Relaxed structures: Ga4AlBP6

In Ga4AlBP6, every P atom was replaced by N or As. Each began in the structure of Ga4AlBP6, and the atoms and the lattice relaxed within its symmetry.

Ga4AlBP6 (P3m1), relaxed in PBEsol (VASP):
{"group": "P3m1", "cell": {"a": 3.747, "c": 18.475}, "sites": [["Al", "1c", "2/3", "1/3", 0.661], ["B", "1a", 0, 0, 0.3371], ["Ga", "1a", 0, 0, 0.8342], ["Ga", "1b", "1/3", "2/3", 0.006], ["Ga", "1b", "1/3", "2/3", 0.4882], ["Ga", "1c", "2/3", "1/3", 0.1779], ["P", "1a", 0, 0, 0.4429], ["P", "1a", 0, 0, 0.961], ["P", "1b", "1/3", "2/3", 0.1328], ["P", "1b", "1/3", "2/3", 0.6149], ["P", "1c", "2/3", "1/3", 0.3052], ["P", "1c", "2/3", "1/3", 0.7887]]}

Ga4AlBP6 (P3m1), relaxed in LDA (GPAW):
{"group": "P3m1", "cell": {"a": 3.742, "c": 18.45}, "sites": [["Al", "1c", "2/3", "1/3", 0.6606], ["B", "1a", 0, 0, 0.3375], ["Ga", "1a", 0, 0, 0.8337], ["Ga", "1b", "1/3", "2/3", 0.006], ["Ga", "1b", "1/3", "2/3", 0.4885], ["Ga", "1c", "2/3", "1/3", 0.1785], ["P", "1a", 0, 0, 0.4426], ["P", "1a", 0, 0, 0.9606], ["P", "1b", "1/3", "2/3", 0.133], ["P", "1b", "1/3", "2/3", 0.6155], ["P", "1c", "2/3", "1/3", 0.306], ["P", "1c", "2/3", "1/3", 0.7876]]}

Ga4AlBP6 (P3m1), relaxed in SCAN (GPAW):
{"group": "P3m1", "cell": {"a": 3.772, "c": 18.562}, "sites": [["Al", "1c", "2/3", "1/3", 0.6609], ["B", "1a", 0, 0, 0.338], ["Ga", "1a", 0, 0, 0.8335], ["Ga", "1b", "1/3", "2/3", 0.0056], ["Ga", "1b", "1/3", "2/3", 0.4887], ["Ga", "1c", "2/3", "1/3", 0.1779], ["P", "1a", 0, 0, 0.4431], ["P", "1a", 0, 0, 0.9605], ["P", "1b", "1/3", "2/3", 0.1327], ["P", "1b", "1/3", "2/3", 0.616], ["P", "1c", "2/3", "1/3", 0.3054], ["P", "1c", "2/3", "1/3", 0.7878]]}

Ga4AlBP6 (P3m1), relaxed in r2SCAN0 (VASP):
{"group": "P3m1", "cell": {"a": 3.741, "c": 18.454}, "sites": [["Al", "1c", "2/3", "1/3", 0.661], ["B", "1a", 0, 0, 0.3375], ["Ga", "1a", 0, 0, 0.8339], ["Ga", "1b", "1/3", "2/3", 0.0058], ["Ga", "1b", "1/3", "2/3", 0.4886], ["Ga", "1c", "2/3", "1/3", 0.1777], ["P", "1a", 0, 0, 0.4434], ["P", "1a", 0, 0, 0.9607], ["P", "1b", "1/3", "2/3", 0.1326], ["P", "1b", "1/3", "2/3", 0.6154], ["P", "1c", "2/3", "1/3", 0.3048], ["P", "1c", "2/3", "1/3", 0.7884]]}

Ga4AlBP6 (P3m1), relaxed in HSE06 (VASP):
{"group": "P3m1", "cell": {"a": 3.759, "c": 18.526}, "sites": [["Al", "1c", "2/3", "1/3", 0.6609], ["B", "1a", 0, 0, 0.3377], ["Ga", "1a", 0, 0, 0.8337], ["Ga", "1b", "1/3", "2/3", 0.0057], ["Ga", "1b", "1/3", "2/3", 0.4885], ["Ga", "1c", "2/3", "1/3", 0.1778], ["P", "1a", 0, 0, 0.4432], ["P", "1a", 0, 0, 0.9607], ["P", "1b", "1/3", "2/3", 0.1328], ["P", "1b", "1/3", "2/3", 0.6155], ["P", "1c", "2/3", "1/3", 0.3052], ["P", "1c", "2/3", "1/3", 0.7882]]}

Ga4AlBN6 (P3m1), unstable to distortion according to a learned potential, relaxed in r2SCAN (VASP):
{"group": "P3m1", "cell": {"a": 3.085, "c": 15.102}, "sites": [["Al", "1c", "2/3", "1/3", 0.6592], ["B", "1a", 0, 0, 0.3428], ["Ga", "1a", 0, 0, 0.8307], ["Ga", "1b", "1/3", "2/3", 0.0054], ["Ga", "1b", "1/3", "2/3", 0.489], ["Ga", "1c", "2/3", "1/3", 0.1801], ["N", "1a", 0, 0, 0.4424], ["N", "1a", 0, 0, 0.9582], ["N", "1b", "1/3", "2/3", 0.1331], ["N", "1b", "1/3", "2/3", 0.6174], ["N", "1c", "2/3", "1/3", 0.309], ["N", "1c", "2/3", "1/3", 0.7827]]}

Ga4AlBN6 (P3m1), unstable to distortion according to a learned potential, relaxed in PBEsol (VASP):
{"group": "P3m1", "cell": {"a": 3.078, "c": 15.087}, "sites": [["Al", "1c", "2/3", "1/3", 0.6593], ["B", "1a", 0, 0, 0.3422], ["Ga", "1a", 0, 0, 0.8311], ["Ga", "1b", "1/3", "2/3", 0.0056], ["Ga", "1b", "1/3", "2/3", 0.4887], ["Ga", "1c", "2/3", "1/3", 0.1802], ["N", "1a", 0, 0, 0.442], ["N", "1a", 0, 0, 0.9586], ["N", "1b", "1/3", "2/3", 0.1332], ["N", "1b", "1/3", "2/3", 0.6169], ["N", "1c", "2/3", "1/3", 0.3091], ["N", "1c", "2/3", "1/3", 0.7832]]}

Ga4AlBN6 (P3m1), unstable to distortion according to a learned potential, relaxed in r2SCAN0 (VASP):
{"group": "P3m1", "cell": {"a": 3.066, "c": 15.009}, "sites": [["Al", "1c", "2/3", "1/3", 0.6593], ["B", "1a", 0, 0, 0.3427], ["Ga", "1a", 0, 0, 0.8307], ["Ga", "1b", "1/3", "2/3", 0.0055], ["Ga", "1b", "1/3", "2/3", 0.4887], ["Ga", "1c", "2/3", "1/3", 0.1801], ["N", "1a", 0, 0, 0.4426], ["N", "1a", 0, 0, 0.9584], ["N", "1b", "1/3", "2/3", 0.1332], ["N", "1b", "1/3", "2/3", 0.6172], ["N", "1c", "2/3", "1/3", 0.3089], ["N", "1c", "2/3", "1/3", 0.7829]]}

Ga4AlBN6 (P3m1), unstable to distortion according to a learned potential, relaxed in HSE06 (VASP):
{"group": "P3m1", "cell": {"a": 3.077, "c": 15.065}, "sites": [["Al", "1c", "2/3", "1/3", 0.6593], ["B", "1a", 0, 0, 0.3426], ["Ga", "1a", 0, 0, 0.8307], ["Ga", "1b", "1/3", "2/3", 0.0055], ["Ga", "1b", "1/3", "2/3", 0.4886], ["Ga", "1c", "2/3", "1/3", 0.1802], ["N", "1a", 0, 0, 0.4423], ["N", "1a", 0, 0, 0.9584], ["N", "1b", "1/3", "2/3", 0.1332], ["N", "1b", "1/3", "2/3", 0.617], ["N", "1c", "2/3", "1/3", 0.3091], ["N", "1c", "2/3", "1/3", 0.783]]}

Ga4AlBAs6 (P3m1), relaxed in PBEsol (VASP):
{"group": "P3m1", "cell": {"a": 3.909, "c": 19.247}, "sites": [["Al", "1c", "2/3", "1/3", 0.6611], ["As", "1a", 0, 0, 0.4441], ["As", "1a", 0, 0, 0.9607], ["As", "1b", "1/3", "2/3", 0.1324], ["As", "1b", "1/3", "2/3", 0.6158], ["As", "1c", "2/3", "1/3", 0.3046], ["As", "1c", "2/3", "1/3", 0.7886], ["B", "1a", 0, 0, 0.3368], ["Ga", "1a", 0, 0, 0.8339], ["Ga", "1b", "1/3", "2/3", 0.0055], ["Ga", "1b", "1/3", "2/3", 0.4891], ["Ga", "1c", "2/3", "1/3", 0.1773]]}

Ga4AlBAs6 (P3m1), relaxed in LDA (GPAW):
{"group": "P3m1", "cell": {"a": 3.886, "c": 19.135}, "sites": [["Al", "1c", "2/3", "1/3", 0.6609], ["As", "1a", 0, 0, 0.444], ["As", "1a", 0, 0, 0.9605], ["As", "1b", "1/3", "2/3", 0.1325], ["As", "1b", "1/3", "2/3", 0.6161], ["As", "1c", "2/3", "1/3", 0.305], ["As", "1c", "2/3", "1/3", 0.7881], ["B", "1a", 0, 0, 0.337], ["Ga", "1a", 0, 0, 0.8337], ["Ga", "1b", "1/3", "2/3", 0.0055], ["Ga", "1b", "1/3", "2/3", 0.4892], ["Ga", "1c", "2/3", "1/3", 0.1775]]}

Ga4AlBAs6 (P3m1), relaxed in SCAN (GPAW):
{"group": "P3m1", "cell": {"a": 3.917, "c": 19.256}, "sites": [["Al", "1c", "2/3", "1/3", 0.661], ["As", "1a", 0, 0, 0.4446], ["As", "1a", 0, 0, 0.9603], ["As", "1b", "1/3", "2/3", 0.1321], ["As", "1b", "1/3", "2/3", 0.6165], ["As", "1c", "2/3", "1/3", 0.3046], ["As", "1c", "2/3", "1/3", 0.7882], ["B", "1a", 0, 0, 0.3377], ["Ga", "1a", 0, 0, 0.8334], ["Ga", "1b", "1/3", "2/3", 0.0051], ["Ga", "1b", "1/3", "2/3", 0.4895], ["Ga", "1c", "2/3", "1/3", 0.177]]}

Ga4AlBAs6 (P3m1), relaxed in r2SCAN0 (VASP):
{"group": "P3m1", "cell": {"a": 3.886, "c": 19.157}, "sites": [["Al", "1c", "2/3", "1/3", 0.6612], ["As", "1a", 0, 0, 0.4446], ["As", "1a", 0, 0, 0.9606], ["As", "1b", "1/3", "2/3", 0.1322], ["As", "1b", "1/3", "2/3", 0.6161], ["As", "1c", "2/3", "1/3", 0.304], ["As", "1c", "2/3", "1/3", 0.7885], ["B", "1a", 0, 0, 0.3372], ["Ga", "1a", 0, 0, 0.8339], ["Ga", "1b", "1/3", "2/3", 0.0054], ["Ga", "1b", "1/3", "2/3", 0.4894], ["Ga", "1c", "2/3", "1/3", 0.1769]]}

Ga4AlBAs6 (P3m1), held on the lattice of Ga4AlBP6, relaxed in r2SCAN (VASP):
{"group": "P3m1", "cell": {"a": 3.76, "c": 18.498}, "sites": [["Al", "1c", "2/3", "1/3", 0.6615], ["As", "1a", 0, 0, 0.4444], ["As", "1a", 0, 0, 0.9605], ["As", "1b", "1/3", "2/3", 0.1321], ["As", "1b", "1/3", "2/3", 0.6162], ["As", "1c", "2/3", "1/3", 0.3044], ["As", "1c", "2/3", "1/3", 0.7884], ["B", "1a", 0, 0, 0.3355], ["Ga", "1a", 0, 0, 0.8342], ["Ga", "1b", "1/3", "2/3", 0.0056], ["Ga", "1b", "1/3", "2/3", 0.4898], ["Ga", "1c", "2/3", "1/3", 0.1773]]}

Ga4AlBAs6 (P3m1), held on the lattice of Ga4AlBP6, relaxed in PBEsol (VASP):
{"group": "P3m1", "cell": {"a": 3.747, "c": 18.475}, "sites": [["Al", "1c", "2/3", "1/3", 0.6616], ["As", "1a", 0, 0, 0.4437], ["As", "1a", 0, 0, 0.9607], ["As", "1b", "1/3", "2/3", 0.1324], ["As", "1b", "1/3", "2/3", 0.6155], ["As", "1c", "2/3", "1/3", 0.3049], ["As", "1c", "2/3", "1/3", 0.7886], ["B", "1a", 0, 0, 0.3348], ["Ga", "1a", 0, 0, 0.8345], ["Ga", "1b", "1/3", "2/3", 0.0061], ["Ga", "1b", "1/3", "2/3", 0.4893], ["Ga", "1c", "2/3", "1/3", 0.1779]]}

Ga4AlBAs6 (P3m1), held on the lattice of Ga4AlBP6, relaxed in r2SCAN0 (VASP):
{"group": "P3m1", "cell": {"a": 3.741, "c": 18.455}, "sites": [["Al", "1c", "2/3", "1/3", 0.6616], ["As", "1a", 0, 0, 0.4443], ["As", "1a", 0, 0, 0.9605], ["As", "1b", "1/3", "2/3", 0.1322], ["As", "1b", "1/3", "2/3", 0.616], ["As", "1c", "2/3", "1/3", 0.3044], ["As", "1c", "2/3", "1/3", 0.7884], ["B", "1a", 0, 0, 0.3355], ["Ga", "1a", 0, 0, 0.8342], ["Ga", "1b", "1/3", "2/3", 0.0058], ["Ga", "1b", "1/3", "2/3", 0.4897], ["Ga", "1c", "2/3", "1/3", 0.1775]]}

Ga4AlBAs6 (P3m1), held on the lattice of Ga4AlBP6, relaxed in HSE06 (VASP):
{"group": "P3m1", "cell": {"a": 3.76, "c": 18.531}, "sites": [["Al", "1c", "2/3", "1/3", 0.6615], ["As", "1a", 0, 0, 0.4441], ["As", "1a", 0, 0, 0.9604], ["As", "1b", "1/3", "2/3", 0.1323], ["As", "1b", "1/3", "2/3", 0.6161], ["As", "1c", "2/3", "1/3", 0.3048], ["As", "1c", "2/3", "1/3", 0.7882], ["B", "1a", 0, 0, 0.3355], ["Ga", "1a", 0, 0, 0.834], ["Ga", "1b", "1/3", "2/3", 0.0058], ["Ga", "1b", "1/3", "2/3", 0.4897], ["Ga", "1c", "2/3", "1/3", 0.1777]]}
